Computed properties of TiFe2Co2Ni7 (P-4m2)

This crystal was modelled from MnFe2Co2Ni7 (P-4m2; itself made from Ni3Fe by substitution) by replacing Mn by Ti.

Method
We optimised the atoms and lattice with plane-wave PBEsol in GPAW, keeping the symmetry. We then ran MS2 (VASP) and all-electron LDA (FLEUR) on the result. For comparison we relaxed it with the machine-learned potential MACE-MPA-0.

Computing times, on virtual CPUs of a shared server
Method | k-points | One run
PBEsol (GPAW) | 9×9×3 | 6.3 min on 8 CPUs
LDA (FLEUR) | 9×9×3 | not given
MS2 (VASP) | 9×9×3 | not given
MACE-MPA-0 | n/a | under 1 s on 1 CPU
One run is the wall time to compute the 12-atom cell from scratch, at fixed geometry with those k-points, plus any analysis of its bands, orbitals and charges, which differs between methods.

The density of states is a broadened average over interpolated bands, and can be 20% or more from the value at the Fermi level itself. The spins were started parallel, and another order may lie lower.

Structure
The crystal is tetragonal (P-4m2). Its primitive cell in extended XYZ format, in Å:
12
Lattice="3.5313 0 0 0 3.5313 0 0 0 10.4605" pbc="T T T"
Ti 0 0 5.23
Fe 0 0 8.724
Fe 0 0 1.736
Co 0 1.766 3.424
Co 1.766 0 7.036
Ni 0 1.766 10.455
Ni 1.766 1.766 8.73
Ni 1.766 0 0.006
Ni 1.766 1.766 1.73
Ni 1.766 0 3.436
Ni 0 1.766 7.025
Ni 1.766 1.766 5.23

Properties
Formation energy (eV/atom): PBEsol gives −0.171, MACE-MPA-0 gives −0.166
Spin moment per atom (μB): PBEsol gives 0.92, MS2 gives 1.06, LDA gives 0.86
Volume per atom (Å³): PBEsol gives 10.87, MACE-MPA-0 gives 11.42
Bulk modulus (GPa): MACE-MPA-0 gives 201
Density of states within 0.4 eV of E_F (states/eV per atom): PBEsol gives 0.81, MS2 gives 0.44, LDA gives 0.94

It has no band gap in PBEsol, and the states at the Fermi level are mainly Ni d and Co d.

Stability
At 0 K, MACE-MPA-0 finds no imaginary vibration in a supercell of 48 atoms.